Cd4ZnSeTe4 (R3m)

The starting structure is that of CdTe (F-43m), with 1/5 of the Cd replaced by Zn and 1/5 of the Te replaced by Se in one ordered arrangement.

How was it computed?
VASP relaxed the cell in r2SCAN, with PBE PAW potentials (Zn, Se, Cd, Te), a 450 eV cutoff, Gaussian smearing of 0.02 eV. That geometry also served for the hybrid HSE06 (VASP). A copy was also relaxed with PBEsol (VASP).

Computing times, on virtual CPUs of a shared Intel Xeon server
Method | k-points | One run
r2SCAN (VASP) | 7×7×7 | 6.6 min on 6 CPUs
PBEsol (VASP) | 7×7×7 | 3.2 min on 2 CPUs
HSE06 (VASP) | 4×4×4 | 16 min on 16 CPUs
One run is the wall time to compute the 10-atom cell from scratch, at fixed geometry with those k-points, plus any analysis of its bands, orbitals and charges, which differs between methods.

Spin-orbit coupling is left out of the properties listed below, though the crystal holds Te.

What does the calculation predict?
Property | Method and value
Band gap (eV) | r2SCAN gives 0.87, HSE06 gives 1.27, PBEsol gives 0.39
Formation energy (eV/atom) | r2SCAN gives −0.583, PBEsol gives −0.402
Volume per atom (Å³) | r2SCAN gives 32.58, PBEsol gives 31.71
Harmonic-mean electron mass (m_e) | r2SCAN gives 0.098, PBEsol gives 0.053
Harmonic-mean hole mass (m_e) | r2SCAN gives 0.22, PBEsol gives 0.14

In r2SCAN the gap is direct; the valence edge is mainly Te p.

What is known of its stability?
At 0 K, PBEsol finds no imaginary vibration at the zone centre.

Where are the atoms?
data_Cd4ZnSeTe4
_symmetry_space_group_name_H-M 'R3m'
_symmetry_Int_Tables_number 160
_cell_length_a 4.511
_cell_length_b 4.511
_cell_length_c 55.46
_cell_angle_alpha 90
_cell_angle_beta 90
_cell_angle_gamma 120
loop_
_atom_site_label
_atom_site_fract_x
_atom_site_fract_y
_atom_site_fract_z
Zn1 0 0 0.2002
Se1 0 0 0.3496
Cd1 0 0 0.0023
Cd2 0 0 0.5989
Cd3 0 0 0.8005
Cd4 0 0 0.3975
Te1 0 0 0.9511
Te2 0 0 0.5478
Te3 0 0 0.1525
Te4 0 0 0.7496

Zn has 4 Te at 2.65 to 2.72 Å.